Relaxed structures: Bi3Te2Se

A uniaxial stress strained Bi3Te2Se along [1-100]. Positive strain is tensile. Indices refer to the conventional cell of the ordered crystal (P3m1). The atoms and the rest of the lattice relaxed, so that the only stress is the imposed one.

Bi3Te2Se (P3m1), relaxed in PBE+D3(BJ) (GPAW):
{"group": "P3m1", "cell": {"a": 4.349, "c": 23.352}, "sites": [["Bi", "1a", 0, 0, 0.121], ["Bi", "1a", 0, 0, 0.8618], ["Bi", "1b", "1/3", "2/3", 0.2948], ["Bi", "1b", "1/3", "2/3", 0.5489], ["Bi", "1c", "2/3", "1/3", 0.4754], ["Bi", "1c", "2/3", "1/3", 0.7085], ["Se", "1a", 0, 0, 0.6448], ["Se", "1b", "1/3", "2/3", 0.7842], ["Te", "1a", 0, 0, 0.3701], ["Te", "1b", "1/3", "2/3", 0.0462], ["Te", "1c", "2/3", "1/3", 0.208], ["Te", "1c", "2/3", "1/3", 0.9363]]}

Bi3Te2Se (P3m1), relaxed in LDA (CP2K):
{"group": "P3m1", "cell": {"a": 4.33, "c": 23.237}, "sites": [["Bi", "1a", 0, 0, 0.1215], ["Bi", "1a", 0, 0, 0.8607], ["Bi", "1b", "1/3", "2/3", 0.2952], ["Bi", "1b", "1/3", "2/3", 0.5489], ["Bi", "1c", "2/3", "1/3", 0.4772], ["Bi", "1c", "2/3", "1/3", 0.7082], ["Se", "1a", 0, 0, 0.6446], ["Se", "1b", "1/3", "2/3", 0.7835], ["Te", "1a", 0, 0, 0.3702], ["Te", "1b", "1/3", "2/3", 0.0467], ["Te", "1c", "2/3", "1/3", 0.2083], ["Te", "1c", "2/3", "1/3", 0.9351]]}

Bi3Te2Se (P3m1), -1.5% uniaxial strain along [1-100], relaxed in PBE+D3(BJ) (GPAW):
{"group": "Cm", "cell": {"a": 7.421, "b": 4.368, "c": 23.496, "beta": 90.59}, "sites": [["Bi", "2a", 0, 0, 0.1212], ["Bi", "2a", 0.0004, 0, 0.8619], ["Bi", "2a", 0.1664, 0.5, 0.7086], ["Bi", "2a", 0.1666, 0.5, 0.4752], ["Bi", "2a", 0.3332, 0, 0.5487], ["Bi", "2a", 0.3333, 0, 0.2948], ["Se", "2a", 0.3333, 0, 0.7842], ["Se", "2a", 0.4997, 0.5, 0.6447], ["Te", "2a", 0, 0, 0.37], ["Te", "2a", 0.1666, 0.5, 0.208], ["Te", "2a", 0.1671, 0.5, 0.9364], ["Te", "2a", 0.3332, 0, 0.0463]]}

Bi3Te2Se (P3m1), -1.5% uniaxial strain along [1-100], relaxed in LDA (CP2K):
{"group": "Cm", "cell": {"a": 7.39, "b": 4.348, "c": 23.374, "beta": 90.56}, "sites": [["Bi", "2a", 0, 0, 0.1216], ["Bi", "2a", 0.0005, 0, 0.8607], ["Bi", "2a", 0.1665, 0.5, 0.4771], ["Bi", "2a", 0.1665, 0.5, 0.7083], ["Bi", "2a", 0.3332, 0, 0.5487], ["Bi", "2a", 0.3332, 0, 0.2952], ["Se", "2a", 0.3334, 0, 0.7835], ["Se", "2a", 0.4997, 0.5, 0.6445], ["Te", "2a", 0, 0, 0.3702], ["Te", "2a", 0.1666, 0.5, 0.2083], ["Te", "2a", 0.1672, 0.5, 0.9351], ["Te", "2a", 0.3332, 0, 0.0468]]}

Bi3Te2Se (P3m1), -3% uniaxial strain along [1-100], relaxed in PBE+D3(BJ) (GPAW):
{"group": "Cm", "cell": {"a": 7.308, "b": 4.387, "c": 23.642, "beta": 91.2}, "sites": [["Bi", "2a", 0.0008, 0, 0.862], ["Bi", "2a", 0.1663, 0.5, 0.7086], ["Bi", "2a", 0.1664, 0.5, 0.4751], ["Bi", "2a", 0.333, 0, 0.5486], ["Bi", "2a", 0.3334, 0, 0.2947], ["Bi", "2a", 0.4999, 0.5, 0.1212], ["Se", "2a", 0.3334, 0, 0.7843], ["Se", "2a", 0.4997, 0.5, 0.6446], ["Te", "2a", 0.0001, 0, 0.37], ["Te", "2a", 0.1665, 0.5, 0.208], ["Te", "2a", 0.1675, 0.5, 0.9365], ["Te", "2a", 0.333, 0, 0.0464]]}

Bi3Te2Se (P3m1), -3% uniaxial strain along [1-100], relaxed in LDA (CP2K):
{"group": "Cm", "cell": {"a": 7.277, "b": 4.366, "c": 23.525, "beta": 91.15}, "sites": [["Bi", "2a", 0.0009, 0, 0.8607], ["Bi", "2a", 0.1661, 0.5, 0.477], ["Bi", "2a", 0.1666, 0.5, 0.7083], ["Bi", "2a", 0.3329, 0, 0.5486], ["Bi", "2a", 0.3332, 0, 0.2951], ["Bi", "2a", 0.4999, 0.5, 0.1217], ["Se", "2a", 0.3335, 0, 0.7836], ["Se", "2a", 0.4997, 0.5, 0.6444], ["Te", "2a", 0.0001, 0, 0.3701], ["Te", "2a", 0.1665, 0.5, 0.2083], ["Te", "2a", 0.1676, 0.5, 0.9351], ["Te", "2a", 0.3329, 0, 0.0469]]}

Bi3Te2Se (P3m1), -4.5% uniaxial strain along [1-100], relaxed in PBE+D3(BJ) (GPAW):
{"group": "Cm", "cell": {"a": 7.196, "b": 4.41, "c": 23.788, "beta": 91.9}, "sites": [["Bi", "2a", 0.0015, 0, 0.8621], ["Bi", "2a", 0.1661, 0.5, 0.7087], ["Bi", "2a", 0.1662, 0.5, 0.475], ["Bi", "2a", 0.3328, 0, 0.5485], ["Bi", "2a", 0.3335, 0, 0.2945], ["Bi", "2a", 0.4996, 0.5, 0.1213], ["Se", "2a", 0.3335, 0, 0.7844], ["Se", "2a", 0.4994, 0.5, 0.6446], ["Te", "2a", 0.0004, 0, 0.3697], ["Te", "2a", 0.1664, 0.5, 0.208], ["Te", "2a", 0.1683, 0.5, 0.9366], ["Te", "2a", 0.3324, 0, 0.0465]]}

Bi3Te2Se (P3m1), -4.5% uniaxial strain along [1-100], relaxed in LDA (CP2K):
{"group": "Cm", "cell": {"a": 7.165, "b": 4.387, "c": 23.682, "beta": 91.82}, "sites": [["Bi", "2a", 0.0017, 0, 0.8608], ["Bi", "2a", 0.1655, 0.5, 0.477], ["Bi", "2a", 0.1665, 0.5, 0.7084], ["Bi", "2a", 0.3325, 0, 0.5485], ["Bi", "2a", 0.3333, 0, 0.2949], ["Bi", "2a", 0.4997, 0.5, 0.1218], ["Se", "2a", 0.3337, 0, 0.7836], ["Se", "2a", 0.4995, 0.5, 0.6445], ["Te", "2a", 0.0004, 0, 0.3698], ["Te", "2a", 0.1663, 0.5, 0.2083], ["Te", "2a", 0.1686, 0.5, 0.9351], ["Te", "2a", 0.3323, 0, 0.0472]]}

Bi3Te2Se (P3m1), -4.5% uniaxial strain along [1-100], other dimensions held, relaxed in PBE+D3(BJ) (GPAW):
{"group": "Cm", "cell": {"a": 7.195, "b": 4.35, "c": 23.347, "beta": 90.0}, "sites": [["Bi", "2a", 0.0022, 0, 0.1206], ["Bi", "2a", 0.1677, 0.5, 0.7083], ["Bi", "2a", 0.169, 0.5, 0.4745], ["Bi", "2a", 0.3308, 0, 0.5494], ["Bi", "2a", 0.3317, 0, 0.2952], ["Bi", "2a", 0.4989, 0.5, 0.8625], ["Se", "2a", 0.0047, 0, 0.643], ["Se", "2a", 0.3331, 0, 0.7843], ["Te", "2a", 0.1616, 0.5, 0.9383], ["Te", "2a", 0.1668, 0.5, 0.2078], ["Te", "2a", 0.3393, 0, 0.0443], ["Te", "2a", 0.4942, 0.5, 0.3717]]}

Bi3Te2Se (P3m1), -4.5% uniaxial strain along [1-100], other dimensions held, relaxed in LDA (CP2K):
{"group": "Cm", "cell": {"a": 7.164, "b": 4.331, "c": 23.228, "beta": 90.0}, "sites": [["Bi", "2a", 0.0025, 0, 0.121], ["Bi", "2a", 0.1678, 0.5, 0.708], ["Bi", "2a", 0.169, 0.5, 0.4763], ["Bi", "2a", 0.3313, 0, 0.5493], ["Bi", "2a", 0.3315, 0, 0.2956], ["Bi", "2a", 0.4986, 0.5, 0.8613], ["Se", "2a", 0.0045, 0, 0.6429], ["Se", "2a", 0.3329, 0, 0.7836], ["Te", "2a", 0.1615, 0.5, 0.937], ["Te", "2a", 0.1669, 0.5, 0.2082], ["Te", "2a", 0.3393, 0, 0.0449], ["Te", "2a", 0.4942, 0.5, 0.3719]]}
